Relaxed structures: ZrPtGa

One point defect at a time was put into ZrPtGa: Ga vacancy; Pt vacancy; Zr-on-Pt antisite. The perfect cell has 36 atoms. Its lattice was held, and the atoms relaxed.

ZrPtGa (P63/mmc), relaxed in PBEsol:
{"group": "P6_3/mmc", "cell": {"a": 4.452, "c": 5.842}, "sites": [["Ga", "2d", "1/3", "2/3", 0.75], ["Pt", "2c", "1/3", "2/3", 0.25], ["Zr", "2a", 0, 0, 0]]}

ZrPtGa (P63/mmc), relaxed in r2SCAN+SOC:
{"group": "P6_3/mmc", "cell": {"a": 4.457, "c": 5.962}, "sites": [["Ga", "2c", "1/3", "2/3", 0.25], ["Pt", "2d", "1/3", "2/3", 0.75], ["Zr", "2a", 0, 0, 0]]}

A neutral Ga vacancy in ZrPtGa (P63/mmc), 36-atom cell, relaxed in r2SCAN:
{"group": "P-62m", "cell": {"a": 7.738, "c": 11.878}, "sites": [["Ga", "1b", 0, 0, 0.5], ["Ga", "2c", "1/3", "2/3", 0], ["Ga", "2d", "1/3", "2/3", 0.5], ["Ga", "6i", 0, 0.3437, 0.2362], ["Pt", "2e", 0, 0, 0.2639], ["Pt", "3f", 0, 0.3453, 0], ["Pt", "3g", 0, 0.333, 0.5], ["Pt", "4h", "1/3", "2/3", 0.2543], ["Zr", "6i", 0, 0.6662, 0.3729], ["Zr", "6i", 0, 0.6941, 0.1224]]}

A neutral Ga vacancy in ZrPtGa (P63/mmc), 36-atom cell, relaxed in PBEsol:
{"group": "P-62m", "cell": {"a": 7.712, "c": 11.685}, "sites": [["Ga", "1b", 0, 0, 0.5], ["Ga", "2c", "1/3", "2/3", 0], ["Ga", "2d", "1/3", "2/3", 0.5], ["Ga", "6i", 0, 0.3391, 0.2492], ["Pt", "2e", 0, 0, 0.2593], ["Pt", "3f", 0, 0.3402, 0], ["Pt", "3g", 0, 0.3327, 0.5], ["Pt", "4h", "1/3", "2/3", 0.2401], ["Zr", "6i", 0, 0.6648, 0.3721], ["Zr", "6i", 0, 0.6902, 0.1202]]}

A neutral Pt vacancy in ZrPtGa (P63/mmc), 36-atom cell, relaxed in r2SCAN:
{"group": "P-62m", "cell": {"a": 7.738, "c": 11.878}, "sites": [["Ga", "2e", 0, 0, 0.2728], ["Ga", "3f", 0, 0.3332, 0], ["Ga", "3g", 0, 0.3288, 0.5], ["Ga", "4h", "1/3", "2/3", 0.2481], ["Pt", "1b", 0, 0, 0.5], ["Pt", "2c", "1/3", "2/3", 0], ["Pt", "2d", "1/3", "2/3", 0.5], ["Pt", "6i", 0, 0.3316, 0.2397], ["Zr", "6i", 0, 0.658, 0.3718], ["Zr", "6i", 0, 0.6775, 0.1228]]}

A neutral Pt vacancy in ZrPtGa (P63/mmc), 36-atom cell, relaxed in PBEsol:
{"group": "P-62m", "cell": {"a": 7.712, "c": 11.685}, "sites": [["Ga", "2e", 0, 0, 0.2701], ["Ga", "3f", 0, 0.3307, 0], ["Ga", "3g", 0, 0.3301, 0.5], ["Ga", "4h", "1/3", "2/3", 0.2501], ["Pt", "1b", 0, 0, 0.5], ["Pt", "2c", "1/3", "2/3", 0], ["Pt", "2d", "1/3", "2/3", 0.5], ["Pt", "6i", 0, 0.3319, 0.2396], ["Zr", "6i", 0, 0.6603, 0.3723], ["Zr", "6i", 0, 0.6748, 0.1231]]}

A neutral Zr-on-Pt antisite in ZrPtGa (P63/mmc), 36-atom cell, relaxed in r2SCAN:
{"group": "P31m", "cell": {"a": 7.738, "c": 11.878}, "sites": [["Ga", "1a", 0, 0, 0.405], ["Ga", "1a", 0, 0, 0.8582], ["Ga", "2b", "1/3", "2/3", 0.3897], ["Ga", "2b", "1/3", "2/3", 0.8715], ["Ga", "3c", 0, 0.33, 0.6322], ["Ga", "3c", 0, 0.3371, 0.1169], ["Pt", "1a", 0, 0, 0.6262], ["Pt", "2b", "1/3", "2/3", 0.1089], ["Pt", "2b", "1/3", "2/3", 0.6226], ["Pt", "3c", 0, 0.3219, 0.3521], ["Pt", "3c", 0, 0.3336, 0.8777], ["Zr", "1a", 0, 0, 0.1679], ["Zr", "3c", 0, 0.6444, 0.2529], ["Zr", "3c", 0, 0.6593, 0.505], ["Zr", "3c", 0, 0.6608, 0.7499], ["Zr", "3c", 0, 0.6765, 0.9978]]}

A neutral Zr-on-Pt antisite in ZrPtGa (P63/mmc), 36-atom cell, relaxed in PBEsol:
{"group": "P31m", "cell": {"a": 7.712, "c": 11.685}, "sites": [["Ga", "1a", 0, 0, 0.4051], ["Ga", "1a", 0, 0, 0.8609], ["Ga", "2b", "1/3", "2/3", 0.3864], ["Ga", "2b", "1/3", "2/3", 0.871], ["Ga", "3c", 0, 0.3299, 0.6267], ["Ga", "3c", 0, 0.3372, 0.1183], ["Pt", "1a", 0, 0, 0.6281], ["Pt", "2b", "1/3", "2/3", 0.112], ["Pt", "2b", "1/3", "2/3", 0.6248], ["Pt", "3c", 0, 0.3225, 0.3562], ["Pt", "3c", 0, 0.3334, 0.8789], ["Zr", "1a", 0, 0, 0.1657], ["Zr", "3c", 0, 0.6467, 0.2521], ["Zr", "3c", 0, 0.6585, 0.5034], ["Zr", "3c", 0, 0.6614, 0.7491], ["Zr", "3c", 0, 0.6741, 0.9978]]}

A neutral Zr-on-Pt antisite in ZrPtGa (P63/mmc), 36-atom cell, relaxed in r2SCAN+SOC:
{"group": "P31m", "cell": {"a": 7.719, "c": 11.925}, "sites": [["Ga", "1a", 0, 0, 0.4051], ["Ga", "1a", 0, 0, 0.857], ["Ga", "2b", "1/3", "2/3", 0.3898], ["Ga", "2b", "1/3", "2/3", 0.8732], ["Ga", "3c", 0, 0.3301, 0.6352], ["Ga", "3c", 0, 0.3371, 0.1156], ["Pt", "1a", 0, 0, 0.6248], ["Pt", "2b", "1/3", "2/3", 0.1091], ["Pt", "2b", "1/3", "2/3", 0.6207], ["Pt", "3c", 0, 0.3218, 0.3502], ["Pt", "3c", 0, 0.3337, 0.8768], ["Zr", "1a", 0, 0, 0.1695], ["Zr", "3c", 0, 0.644, 0.2527], ["Zr", "3c", 0, 0.6596, 0.5053], ["Zr", "3c", 0, 0.6604, 0.7507], ["Zr", "3c", 0, 0.6777, 0.9983]]}
